Cubic ErFe4Sb12 from first principles

The starting structure is that of CaFe4Sb12 (Im-3), with Ca replaced by Er.

Method
VASP relaxed the atoms and the lattice in PBE, with PBE PAW potentials (Fe_pv, Sb, Er_3), a 520 eV cutoff, Gaussian smearing of 0.1 eV and 4×4×4 k-points along the computed cell's own vectors. The spins are collinear and spin–orbit coupling is left out, so no moment has an orbital part. An atom's moment is the part within a sphere round it, so the atoms' moments needn't add up to the cell's. In a test, a search of spin orders like the one below ended with antiparallel spins for three in four known antiferromagnets, and with parallel ones for seven in eight ferromagnets.

Computing times, on virtual CPUs of a shared server
Method | k-points | Work | Runs | Total CPU time
PBE (VASP) | 4×4×4 | 1 cell of 17 atoms, relaxed | 4 | 89 min
A total includes any relaxation, mostly from another method's geometry, and further runs for band edges, spin states, other properties or references, whose cells and meshes can differ.

The 4f electrons of Er are frozen in the core, as in Er³⁺, so no computed moment includes theirs. By Hund's rules the free ion has 9 μB, from spin and orbit together, and a crystal's field can lower that. The PBE formation energy is against the pure elements, each relaxed by the same method, and has no fitted corrections. In a test on known compounds, such values lay typically 0.05 eV per atom from measured enthalpies, and over 0.18 in one case of ten. It doesn't show whether the crystal is stable against other compounds.

Structure
The crystal is cubic (Im-3). Its 17-atom cell in fractional coordinates:
a, b, c = 7.936, 7.936, 7.936 Å; α, β, γ = 109.47°, 109.47°, 109.47°
Fe 0.5 0.5 0.5
Fe 0.5 0 0
Fe 0 0.5 0
Fe 0 0 0.5
Sb 0.1616 0.4939 0.3323
Sb 0.5061 0.6677 0.8384
Sb 0.3323 0.8384 0.1707
Sb 0.8293 0.6677 0.1616
Sb 0.6677 0.8384 0.5061
Sb 0.1707 0.3323 0.8384
Sb 0.6677 0.1616 0.8293
Sb 0.3323 0.1616 0.4939
Sb 0.4939 0.3323 0.1616
Sb 0.8384 0.5061 0.6677
Sb 0.8384 0.1707 0.3323
Sb 0.1616 0.8293 0.6677
Er 0 0 0

Spin moments in μB, without the 4f electrons of Er, in the same order of atoms:
PBE: 0.35 0.35 0.35 0.35 −0.01 −0.01 −0.01 −0.01 −0.01 −0.01 −0.01 −0.01 −0.01 −0.01 −0.01 −0.01 −0.09

Results
Property | Method and value
Net spin moment of the 17-atom cell, without the 4f electrons of Er | PBE gives 0.97 μB
Formation energy | PBE gives −0.150 eV/atom
Volume | PBE gives 22.63 Å³ per atom

In PBE the state given has parallel spins, and no gap or one of under 0.1 eV. Its spins started with sizes of 3 μB on Fe. The crystal was first relaxed from a start with parallel spins, and two other patterns of signs were then tried at that geometry. The first state is the one given. The nearest other had antiparallel spins that cancel, and lay 9 meV per atom of Fe above it. So small a difference leaves the true order open. The relaxation kept the symmetry of the atoms and their starting spins. Any distortions of under 0.02 Å were then averaged out.